Relaxed structures: MoSeTe

In MoSeTe, one Se atom in 8 was replaced by P or As. All runs used one cell of 24 atoms, in which the atoms and the lattice relaxed.

P substituting for Se in MoSeTe (P-6m2), 1 in 8, relaxed in PBE+D3(BJ) (VASP):
{"group": "P3m1", "cell": {"a": 6.768, "c": 12.974}, "sites": [["Mo", "1a", 0, 0, 0.5053], ["Mo", "1b", "1/3", "2/3", 0.9972], ["Mo", "3d", 0.0042, 0.5021, 0.5048], ["Mo", "3d", 0.3349, 0.1674, 0.9963], ["P", "1b", "1/3", "2/3", 0.6188], ["Se", "1b", "1/3", "2/3", 0.3762], ["Se", "3d", 0.3315, 0.1657, 0.3787], ["Se", "3d", 0.3343, 0.1672, 0.6294], ["Te", "1a", 0, 0, 0.1397], ["Te", "1a", 0, 0, 0.8544], ["Te", "3d", 0.0025, 0.5013, 0.8528], ["Te", "3d", 0.5002, 0.0005, 0.1408]]}

As substituting for Se in MoSeTe (P-6m2), 1 in 8, relaxed in PBE+D3(BJ) (VASP):
{"group": "P3m1", "cell": {"a": 6.791, "c": 12.935}, "sites": [["As", "1b", "1/3", "2/3", 0.6286], ["Mo", "1a", 0, 0, 0.5034], ["Mo", "1b", "1/3", "2/3", 0.9978], ["Mo", "3d", 0.3343, 0.1671, 0.9971], ["Mo", "3d", 0.5002, 0.0003, 0.5026], ["Se", "1b", "1/3", "2/3", 0.3772], ["Se", "3d", 0.3313, 0.1657, 0.3764], ["Se", "3d", 0.3343, 0.1672, 0.6278], ["Te", "1a", 0, 0, 0.1405], ["Te", "1a", 0, 0, 0.8548], ["Te", "3d", 0.002, 0.501, 0.854], ["Te", "3d", 0.5001, 0.0003, 0.1413]]}
